Relaxed structures: GeBiSbTe4

One point defect at a time was put into GeBiSbTe4: Sb vacancy; Te-on-Bi antisite; Ge interstitial. The perfect cell has 28 atoms. Its lattice was held, and the atoms relaxed.

GeBiSbTe4 (R3m), relaxed in r2SCAN+rVV10:
{"group": "R3m", "cell": {"a": 4.282, "c": 42.114}, "sites": [["Bi", "3a", 0, 0, 0.0027], ["Ge", "3a", 0, 0, 0.43], ["Sb", "3a", 0, 0, 0.5726], ["Te", "3a", 0, 0, 0.1293], ["Te", "3a", 0, 0, 0.2872], ["Te", "3a", 0, 0, 0.7122], ["Te", "3a", 0, 0, 0.866]]}

A neutral Sb vacancy in GeBiSbTe4 (R3m), 28-atom cell, relaxed in r2SCAN+rVV10:
{"group": "R3m", "cell": {"a": 8.564, "c": 42.114}, "sites": [["Bi", "3a", 0, 0, 0.5039], ["Bi", "9b", 0.0007, 0.5003, 0.4971], ["Ge", "3a", 0, 0, 0.0742], ["Ge", "9b", 0.0039, 0.5019, 0.0683], ["Sb", "9b", 0.0112, 0.5056, 0.9309], ["Te", "3a", 0, 0, 0.2128], ["Te", "3a", 0, 0, 0.367], ["Te", "3a", 0, 0, 0.6353], ["Te", "3a", 0, 0, 0.7861], ["Te", "9b", 0.0085, 0.5043, 0.633], ["Te", "9b", 0.1676, 0.3353, 0.1196], ["Te", "9b", 0.1678, 0.3356, 0.7036], ["Te", "9b", 0.1698, 0.3396, 0.5447]]}

A neutral Te-on-Bi antisite in GeBiSbTe4 (R3m), 28-atom cell, relaxed in r2SCAN+rVV10:
{"group": "R3m", "cell": {"a": 8.564, "c": 42.114}, "sites": [["Bi", "9b", 0.0023, 0.5012, 0.999], ["Ge", "3a", 0, 0, 0.571], ["Ge", "9b", 0.0029, 0.5014, 0.5713], ["Sb", "3a", 0, 0, 0.422], ["Sb", "9b", 0.0028, 0.5014, 0.4289], ["Te", "3a", 0, 0, 0.1352], ["Te", "3a", 0, 0, 0.2887], ["Te", "3a", 0, 0, 0.7137], ["Te", "3a", 0, 0, 0.8708], ["Te", "3a", 0, 0, 0.9896], ["Te", "9b", 0.0015, 0.5007, 0.8721], ["Te", "9b", 0.0043, 0.5021, 0.1333], ["Te", "9b", 0.0056, 0.5028, 0.7117], ["Te", "9b", 0.0118, 0.5059, 0.2867]]}

A neutral Te-on-Bi antisite in GeBiSbTe4 (R3m), 28-atom cell, relaxed in rVV10:
{"group": "R3m", "cell": {"a": 8.782, "c": 42.025}, "sites": [["Bi", "9b", 0.0016, 0.5008, 0.9987], ["Ge", "3a", 0, 0, 0.5687], ["Ge", "9b", 0.0011, 0.5006, 0.5687], ["Sb", "3a", 0, 0, 0.4257], ["Sb", "9b", 0.0021, 0.5011, 0.4304], ["Te", "3a", 0, 0, 0.1371], ["Te", "3a", 0, 0, 0.2879], ["Te", "3a", 0, 0, 0.7137], ["Te", "3a", 0, 0, 0.8679], ["Te", "3a", 0, 0, 0.9936], ["Te", "9b", 0.0007, 0.5004, 0.8687], ["Te", "9b", 0.002, 0.501, 0.1359], ["Te", "9b", 0.0036, 0.5018, 0.7125], ["Te", "9b", 0.0063, 0.5031, 0.2871]]}

A neutral Ge interstitial in GeBiSbTe4 (R3m), 28-atom cell, relaxed in r2SCAN+rVV10:
{"group": "R3m", "cell": {"a": 8.564, "c": 42.114}, "sites": [["Bi", "3a", 0, 0, 0.4971], ["Bi", "9b", 0.0006, 0.5003, 0.4968], ["Ge", "3a", 0, 0, 0.0045], ["Ge", "3a", 0, 0, 0.0784], ["Ge", "9b", 0.0149, 0.5074, 0.0731], ["Sb", "3a", 0, 0, 0.9217], ["Sb", "9b", 0.1694, 0.3388, 0.2585], ["Te", "3a", 0, 0, 0.2116], ["Te", "3a", 0, 0, 0.371], ["Te", "3a", 0, 0, 0.6323], ["Te", "3a", 0, 0, 0.7874], ["Te", "9b", 0.0021, 0.5011, 0.2112], ["Te", "9b", 0.0033, 0.5017, 0.6307], ["Te", "9b", 0.1684, 0.3369, 0.7083], ["Te", "9b", 0.1685, 0.3369, 0.1203]]}

A neutral Ge interstitial in GeBiSbTe4 (R3m), 28-atom cell, relaxed in rVV10:
{"group": "R3m", "cell": {"a": 8.782, "c": 42.025}, "sites": [["Bi", "3a", 0, 0, 0.4975], ["Bi", "9b", 0.0005, 0.5002, 0.497], ["Ge", "3a", 0, 0, 0.0047], ["Ge", "3a", 0, 0, 0.0772], ["Ge", "9b", 0.0154, 0.5077, 0.0714], ["Sb", "3a", 0, 0, 0.9227], ["Sb", "9b", 0.1698, 0.3396, 0.2599], ["Te", "3a", 0, 0, 0.2121], ["Te", "3a", 0, 0, 0.3682], ["Te", "3a", 0, 0, 0.6347], ["Te", "3a", 0, 0, 0.7873], ["Te", "9b", 0.001, 0.5005, 0.2115], ["Te", "9b", 0.0036, 0.5018, 0.373], ["Te", "9b", 0.168, 0.336, 0.1203], ["Te", "9b", 0.1684, 0.3368, 0.9653]]}
